Trigonal MgCd3TeSe3 from first principles

This crystal was derived from MgCd3Te4 (P-43m) by replacing 75% of the Te by Se in an ordered pattern.

We optimised the atoms and lattice with plane-wave HSE06 in VASP, keeping the symmetry. For comparison we relaxed it with r2SCAN (VASP) and the machine-learned potential MACE-MPA-0+D3(BJ).

Computing times, on virtual CPUs of a shared AMD EPYC server
Method | k-points | One run
HSE06 (VASP) | 2×2×2 | not given
r2SCAN (VASP) | 4×4×4 | not given
HLE17 (VASP) | 4×4×4 | not given
SCAN (GPAW) | 4×4×4 | 4.3 min on 2 CPUs
DSH (VASP) | 2×2×2 | not given
MACE-MPA-0+D3(BJ) | n/a | under 1 s on 1 CPU
One run is the wall time to compute the 8-atom cell from scratch, at fixed geometry with those k-points, plus any analysis of its bands, orbitals and charges, which differs between methods. One run of DSH (VASP) leaves out the run for its permittivity. Semilocal runs correct the energies, forces and stresses of HSE06 (VASP) for a coarse k-mesh, and a single run's time leaves them out.

Spin-orbit coupling is left out of the properties listed below, though the crystal holds Te. The HSE06 k-mesh is coarse, which can put its gap about 0.1 eV off.

The crystal is trigonal (R3m). Its primitive cell in fractional coordinates:
a, b, c = 6.204, 6.204, 6.204 Å; α, β, γ = 90.08°, 89.92°, 90.08°
Mg 0.0132 0.9868 0.0132
Cd 0.0052 0.5087 0.4913
Cd 0.4913 0.9948 0.4913
Cd 0.4913 0.5087 0.0052
Se 0.2446 0.2465 0.2446
Se 0.2446 0.7554 0.7535
Se 0.7535 0.7554 0.2446
Te 0.7563 0.2437 0.7563

At 0 K, PBEsol in the program VASP finds no imaginary vibration at the zone centre. Its HSE06 energy of mixing from MgCd3Te4 and MgCd3Se4 in the P-43m structure is +13 meV/atom.

Property | HSE06 | r2SCAN | MACE-MPA-0+D3(BJ)
Band gap (eV) | 1.82 | 1.40 | n/a
Formation energy (eV/atom) | −0.853 | −0.857 | −0.659
Volume per atom (Å³) | 29.85 | 29.77 | 29.68
Bulk modulus (GPa) | 47 | 48 | 43
Harmonic-mean electron mass (m_e) | n/a | 0.132 | n/a
Harmonic-mean hole mass (m_e) | n/a | 0.32 | n/a

In HSE06 the gap is direct; the valence edge is mainly Se p and Te p; the conduction edge is mainly Cd s and Se s. PBEsol in the program VASP disagrees on the band gap, giving 0.85 eV.